Relaxed structures: MoReSe4

In MoReSe4, every Mo atom was replaced by Ti, Nb, Sn or W. Each began in the structure of MoReSe4, and the atoms and the lattice relaxed within its symmetry.

NbReSe4 (P-6m2), unstable to distortion according to a learned potential, relaxed in PBE+D3(BJ) (VASP):
{"group": "P-6m2", "cell": {"a": 3.382, "c": 12.231}, "sites": [["Nb", "1a", 0, 0, 0], ["Re", "1d", "1/3", "2/3", 0.5], ["Se", "2g", 0, 0, 0.3695], ["Se", "2h", "1/3", "2/3", 0.1384]]}
